Relaxed structures: MoS2

In strained MoS2, one Mo atom in 8 was replaced by Sc, Fe or W. All runs used one cell of 24 atoms, in which the atoms and the lattice normal to the strained plane relaxed.

MoS2 (P63/mmc), under +0.75% of biaxial strain in the (0001) plane, relaxed in PBE+D3(BJ):
{"group": "P6_3/mmc", "cell": {"a": 3.173, "c": 12.06}, "sites": [["Mo", "2d", "1/3", "2/3", 0.75], ["S", "4f", "1/3", "2/3", 0.1208]]}

Sc substituting for Mo in MoS2 (P63/mmc), under +0.75% of biaxial strain in the (0001) plane, 1 in 8, spin-polarized, relaxed in PBE+D3(BJ):
{"group": "P-6m2", "cell": {"a": 6.346, "c": 11.979}, "sites": [["Mo", "1d", "1/3", "2/3", 0.5], ["Mo", "3j", 0.5029, 0.0058, 0], ["Mo", "3k", 0.3333, 0.1667, 0.5], ["S", "2g", 0, 0, 0.3701], ["S", "2h", "1/3", "2/3", 0.1277], ["S", "6n", 0.3427, 0.1713, 0.133], ["S", "6n", 0.5001, 0.0002, 0.37], ["Sc", "1a", 0, 0, 0]]}

Fe substituting for Mo in MoS2 (P63/mmc), under +0.75% of biaxial strain in the (0001) plane, 1 in 8, spin-polarized, relaxed in PBE+D3(BJ):
{"group": "P-6m2", "cell": {"a": 6.346, "c": 11.994}, "sites": [["Fe", "1a", 0, 0, 0], ["Mo", "1d", "1/3", "2/3", 0.5], ["Mo", "3j", 0.0023, 0.5011, 0], ["Mo", "3k", 0.3334, 0.1667, 0.5], ["S", "2g", 0, 0, 0.3703], ["S", "2h", "1/3", "2/3", 0.1305], ["S", "6n", 0.3241, 0.162, 0.1253], ["S", "6n", 0.5001, 0.0003, 0.37]]}

W substituting for Mo in MoS2 (P63/mmc), under +0.75% of biaxial strain in the (0001) plane, 1 in 8, relaxed in PBE+D3(BJ):
{"group": "P-6m2", "cell": {"a": 6.346, "c": 12.066}, "sites": [["Mo", "1d", "1/3", "2/3", 0.5], ["Mo", "3j", 0.0009, 0.5005, 0], ["Mo", "3k", 0.3334, 0.1667, 0.5], ["S", "2g", 0, 0, 0.3709], ["S", "2h", "1/3", "2/3", 0.1293], ["S", "6n", 0, 0.5, 0.3709], ["S", "6n", 0.3332, 0.1666, 0.1293], ["W", "1a", 0, 0, 0]]}
